Relaxed structures: CaO

In CaO, every Ca atom was replaced by Mg or Zn. Each began in the structure of CaO, and the atoms and the lattice relaxed within its symmetry.

CaO (Fm-3m), relaxed in WC (GPAW):
{"group": "Fm-3m", "cell": {"a": 4.777}, "sites": [["Ca", "4a", 0, 0, 0], ["O", "4b", 0, 0, 0.5]]}

CaO (Fm-3m), relaxed in revTPSS (VASP):
{"group": "Fm-3m", "cell": {"a": 4.827}, "sites": [["Ca", "4a", 0, 0, 0], ["O", "4b", 0, 0, 0.5]]}

MgO (Fm-3m), relaxed in revTPSS (VASP):
{"group": "Fm-3m", "cell": {"a": 4.227}, "sites": [["Mg", "4a", 0, 0, 0], ["O", "4b", 0, 0, 0.5]]}

ZnO (Fm-3m), relaxed in WC (GPAW):
{"group": "Fm-3m", "cell": {"a": 4.267}, "sites": [["O", "4b", 0, 0, 0.5], ["Zn", "4a", 0, 0, 0]]}

ZnO (Fm-3m), relaxed in revTPSS (VASP):
{"group": "Fm-3m", "cell": {"a": 4.284}, "sites": [["O", "4b", 0, 0, 0.5], ["Zn", "4a", 0, 0, 0]]}
